Bi5As3Se12 (Pm)

Bi5As3Se12 was built from Bi2Se3 (Pnma) by replacing 37.5% of the Bi by As in an ordered pattern.

We optimised the atoms and lattice with plane-wave HSE06, keeping the symmetry. For comparison we relaxed it with r2SCAN and the machine-learned potential PET-OMAD-S.

Computing times, on virtual CPUs of a shared AMD EPYC server
Method | k-points | One run
HSE06 | 2×5×2 | 3.3 min on 6 CPUs
r2SCAN | 2×5×2 | 1.7 min on 2 CPUs
r2SCANh | 1×3×1 | 57 s on 2 CPUs
PET-OMAD-S | n/a | under 1 s on 1 CPU
One run is the wall time to compute the 20-atom cell from scratch, at fixed geometry with those k-points, plus any analysis of its bands, orbitals and charges, which differs between methods.

A machine-learned potential finds that this structure, once disturbed, distorts and gains at least 17 meV per atom. Spin-orbit coupling is left out of the properties listed below, though the crystal holds Bi.

The crystal is monoclinic (Pm). Its primitive cell in fractional coordinates:
a, b, c = 13.275, 3.961, 11.401 Å; α, β, γ = 90°, 90.2°, 90°
Se 0.0421 0.25 0.6309
Se 0.9505 0.75 0.3629
Se 0.4591 0.75 0.1442
Se 0.5476 0.25 0.8763
Se 0.1838 0.25 0.3325
Se 0.7998 0.75 0.7028
Se 0.3014 0.75 0.8001
Se 0.6958 0.25 0.1738
Se 0.3866 0.25 0.543
Se 0.6425 0.75 0.4601
Se 0.1383 0.75 0.0392
Se 0.8883 0.25 0.9358
Bi 0.0392 0.25 0.1537
Bi 0.4791 0.75 0.6744
Bi 0.5383 0.25 0.3448
Bi 0.361 0.25 0.9607
Bi 0.8609 0.25 0.5358
As 0.9538 0.75 0.8166
As 0.621 0.75 0.0533
As 0.111 0.75 0.459

At 0 K, PET-OMAD-S finds a vibration that is very soft or unstable.

Property | Method and value
Band gap (eV) | HSE06 gives 1.24, r2SCAN gives 0.83
Formation energy (eV/atom) | HSE06 gives −0.247, r2SCAN gives −0.269, PET-OMAD-S gives −0.242
Volume per atom (Å³) | HSE06 gives 29.97, r2SCAN gives 28.85, PET-OMAD-S gives 26.47
Harmonic-mean electron mass (m_e) | r2SCAN gives 0.316